Magnetic moments of Gd3Au6Al2 (Im-3m)

The starting structure is that of Er3Ni6Al2 (Im-3m), with Er replaced by Gd, and Ni replaced by Au.

Method
VASP relaxed the atoms and the lattice in PBE+U, with PBE PAW potentials (Al, Gd, Au), a 520 eV cutoff, Gaussian smearing of 0.1 eV, U = 6 eV on Gd f and 4×4×4 k-points along the computed cell's own vectors. The spins are collinear and spin–orbit coupling is left out, so no moment has an orbital part. An atom's moment is the part within a sphere round it, so the atoms' moments needn't add up to the cell's. In a test, a search of spin orders like the one below ended with antiparallel spins for three in four known antiferromagnets, and with parallel ones for seven in eight ferromagnets.

Computing times, on virtual CPUs of a shared server
Method | k-points | Work | Runs | Total CPU time
PBE+U (VASP) | 4×4×4 | 1 cell of 22 atoms, relaxed | 8 | 15 h
A total includes any relaxation, mostly from another method's geometry, and further runs for band edges, spin states, other properties or references, whose cells and meshes can differ.

The PBE+U formation energy is against the pure elements, each relaxed by the same method, and has no fitted corrections. In a test on known compounds, such values lay typically 0.05 eV per atom from measured enthalpies, and over 0.18 in one case of ten. It doesn't show whether the crystal is stable against other compounds.

Structure
The crystal is cubic (Im-3m). Its 22-atom cell in fractional coordinates:
a, b, c = 8.579, 8.579, 8.579 Å; α, β, γ = 109.47°, 109.47°, 109.47°
Al 0.5 0.5 0.5
Al 0 0 0.5
Al 0.5 0 0
Al 0 0.5 0
Gd 0.2955 0.2955 0
Gd 0.7045 0.7045 0
Gd 0.2955 0 0.2955
Gd 0.7045 0 0.7045
Gd 0 0.7045 0.7045
Gd 0 0.2955 0.2955
Au 0.6877 0 0.3123
Au 0.3123 0.3123 0.6246
Au 0.6246 0.3123 0.3123
Au 0 0.3123 0.6877
Au 0 0.6877 0.3123
Au 0.3123 0.6246 0.3123
Au 0.6877 0.6877 0.3754
Au 0.6877 0.3754 0.6877
Au 0.3754 0.6877 0.6877
Au 0.6877 0.3123 0
Au 0.3123 0 0.6877
Au 0.3123 0.6877 0

Spin moments in μB, in the same order of atoms:
PBE+U: 0.01 0.01 0.01 0.01 7.00 7.00 7.00 7.00 7.00 7.00 0.02 0.02 0.02 0.02 0.02 0.02 0.02 0.02 0.02 0.02 0.02 0.02

Results
Property | Method and value
Net spin moment of the 22-atom cell | PBE+U gives 45.62 μB
Formation energy | PBE+U gives −0.625 eV/atom
Volume | PBE+U gives 22.09 Å³ per atom

In PBE+U the state given has parallel spins, and no gap or one of under 0.1 eV. Its spins started with sizes of 7 μB on Gd. The crystal was first relaxed from a start with parallel spins, and two other patterns of signs were then tried at that geometry. The first state is the one given. The nearest other had antiparallel spins that don't cancel, with a net moment of 30.41 μB for this cell, and lay 11 meV per atom of Gd above it. An order that wasn't tried may lie lower. The relaxation kept the symmetry of the atoms and their starting spins. Any distortions of under 0.02 Å were then averaged out.